Computed properties of Cs2ZnF5 (P4/mmm)

The starting structure is a calculated one from the Alexandria database (agm002362242).

Structure relaxed by r2SCAN in the program VASP. Relaxed separately: PBEsol (VASP) and the machine-learned potential PET-MAD-S 1.6.

Computing times, on virtual CPUs of a shared Intel Xeon server
Method | k-points | One run
r2SCAN (VASP) | 6×6×9 | not given
r2SCAN (GPAW) | 6×6×9 | 2.5 min on 8 CPUs
PBEsol (VASP) | 6×6×9 | not given
LAK (VASP) | 6×6×9 | not given
SCAN+rVV10 (VASP) | 6×6×9 | not given
PET-MAD-S 1.6 | n/a | under 1 s on 1 CPU
One run is the wall time to compute the 8-atom cell from scratch, at fixed geometry with those k-points, plus any analysis of its bands, orbitals and charges, which differs between methods.

The density of states is a broadened average over interpolated bands, and can be 20% or more from the value at the Fermi level itself. The k-mesh alone can make changes of about 3% in the density of states, so its trend here is hardly resolved.

The crystal is tetragonal, P4/mmm (No. 123), with a = 6.422 Å, c = 4.126 Å. Its sites are F 1b (0, 0, 1/2), 4j (0.210, 0.210, 0); Zn 1a (0, 0, 0); Cs 2e (0, 1/2, 1/2).

Property | Method and value
Formation energy (eV/atom) | r2SCAN gives −2.534, PBEsol gives −2.323, PET-MAD-S 1.6 gives −2.561
Volume per atom (Å³) | r2SCAN gives 21.27, PBEsol gives 20.90, PET-MAD-S 1.6 gives 21.02
Bulk modulus (GPa) | PET-MAD-S 1.6 gives 27
Density of states at E_F (states/eV per atom) | r2SCAN gives 0.87, PBEsol gives 0.87

It has no band gap in r2SCAN, and the states at the Fermi level are mainly F p and Zn d. The hybrid HSE06 in the program VASP has no result, as it failed a test of convergence.

At 0 K, PET-MAD-S 1.6 finds no imaginary vibration in a supercell of 64 atoms.